Relaxed structures: La3Al4Ge2

Films of La3Al4Ge2 with (010) faces were cut to different thicknesses. Each has the bulk's composition, and bare surfaces. Indices refer to the conventional cell of the ordered crystal (C2/m). The in-plane lattice was held at the bulk's, and all atoms relaxed.

The (010) surface of La3Al4Ge2 (C2/m), 4.3 Å film, relaxed in PBEsol:
18
Lattice="8.6634 -0.0065 0 -2.1469 11.244 0 0 0 15.1599" pbc="T T F"
La 5.027 2.882 6.012
La 1.49 8.356 6.012
Ge 2.484 1.481 6.428
Ge 4.033 9.757 6.428
Al 0.476 3.107 6.729
Al 6.041 8.13 6.729
Al 1.99 5.274 6.975
Al 4.526 5.964 6.975
La 0 0 7.317
La -1.073 5.622 7.843
Al 5.6 0.342 8.185
Al 0.917 10.896 8.185
Al 7.114 2.508 8.431
Al -0.597 8.729 8.431
Ge 5.106 4.135 8.732
Ge 1.41 7.103 8.732
La 2.563 2.734 9.148
La 3.953 8.504 9.148

The (010) surface of La3Al4Ge2 (C2/m), 6.5 Å film, relaxed in PBEsol:
27
Lattice="8.6634 -0.0065 0 -2.1469 11.244 0 0 0 17.3198" pbc="T T F"
Ge 2.332 1.187 6.448
Al 0.473 2.887 6.401
Al 4.571 5.347 6.376
Al 1.946 5.891 6.376
Al 6.044 8.351 6.401
Ge 4.185 10.051 6.448
La -1.073 5.622 6.544
La 5.462 1.891 6.574
La 1.055 9.346 6.574
La 0 0 8.66
Al 3.211 0.585 8.66
Al 7.716 3.078 8.66
La 2.51 3.726 8.66
Ge 5.53 4.416 8.66
Ge 0.986 6.822 8.66
La 4.007 7.511 8.66
Al -1.2 8.16 8.66
Al 3.305 10.653 8.66
La 5.462 1.891 10.745
La 1.055 9.346 10.745
La -1.073 5.622 10.776
Ge 2.332 1.187 10.871
Al 0.473 2.887 10.919
Al 4.571 5.347 10.944
Al 1.946 5.891 10.944
Al 6.044 8.351 10.919
Ge 4.185 10.051 10.871

The (010) surface of La3Al4Ge2 (C2/m), 8.6 Å film, relaxed in PBEsol:
36
Lattice="8.6634 -0.0065 0 -2.1469 11.244 0 0 0 19.4796" pbc="T T F"
Al 4.551 5.306 6.337
Al 1.966 5.931 6.337
Al 0.429 2.888 6.351
Al 6.087 8.349 6.351
Ge 2.32 1.19 6.453
La 5.365 1.934 6.52
La -1.073 5.622 6.541
La 1.152 9.304 6.52
Ge 4.197 10.048 6.453
La 0 0 8.485
Al 7.619 3.086 8.594
Ge 5.445 4.403 8.62
Ge 1.071 6.835 8.62
Al -1.102 8.151 8.594
Al 3.172 0.521 8.655
La 2.301 3.694 8.748
La 4.216 7.543 8.748
Al 3.345 10.717 8.655
La 5.289 1.921 10.731
La 1.227 9.316 10.731
Al 4.418 5.095 10.825
Al 2.099 6.143 10.825
Ge 2.145 1.213 10.859
Al -0.029 2.529 10.886
Al 6.545 8.708 10.886
Ge 4.372 10.025 10.859
La -1.073 5.622 10.995
La 0 0 12.939
La 2.225 3.682 12.96
Ge 5.27 4.426 13.026
Ge 1.246 6.812 13.026
La 4.291 7.556 12.96
Al 3.039 0.309 13.142
Al 7.161 2.727 13.129
Al -0.644 8.51 13.129
Al 3.477 10.928 13.142
